MgPbMn3Se5 (I4mm)

MgPbMn3Se5 was built from MgPbCd3Te5 (I4mm; itself made from CdTe by substitution) by replacing Te by Se, then replacing Cd by Mn.

How was it computed?
Structure relaxed by PBEsol in the program VASP. Relaxed separately: the machine-learned potential PET-OMat-S.

Computing times, on virtual CPUs of a shared Intel Xeon server
Method | k-points | One run
PBEsol (VASP) | 8×8×8 | 4.9 min on 8 CPUs
PET-OMat-S | n/a | under 1 s on 1 CPU
One run is the wall time to compute the 10-atom cell from scratch, at fixed geometry with those k-points, plus any analysis of its bands, orbitals and charges, which differs between methods.

A machine-learned potential finds that this structure, once disturbed, distorts and gains at least 8 meV per atom. The formation energy's elemental references include antiferromagnetic fcc Mn. The density of states is a broadened average over interpolated bands, and can be 20% or more from the value at the Fermi level itself. The spins were started parallel, and another order may lie lower.

Where are the atoms?
The crystal is tetragonal (I4mm). Its primitive cell in POSCAR format:
MgPbMn3Se5
1.0
-3.9621 0 0
0 -3.9621 0
-1.9811 1.9811 13.6343
Mg Mn Se Pb
1 3 5 1
Direct
0.9956 0.0044 0.0087
0.396 0.604 0.208
0.8025 0.1975 0.3949
0.2054 0.7946 0.5892
0.8974 0.1026 0.2052
0.3012 0.6988 0.3976
0.7076 0.2924 0.5847
0.1023 0.8977 0.7955
0.4913 0.5087 0.0173
0.6006 0.3994 0.7988

What does the calculation predict?
Formation energy (eV/atom): PBEsol gives −0.413, PET-OMat-S gives −0.499
Spin moment per atom (μB): PBEsol gives 1.45
Volume per atom (Å³): PBEsol gives 21.40, PET-OMat-S gives 22.74
Density of states at E_F (states/eV per atom): PBEsol gives 0.26

It has no band gap in PBEsol, and the states at the Fermi level are mainly Mn d and Se p.

What is known of its stability?
At 0 K, PET-OMat-S finds a vibration that is very soft or unstable.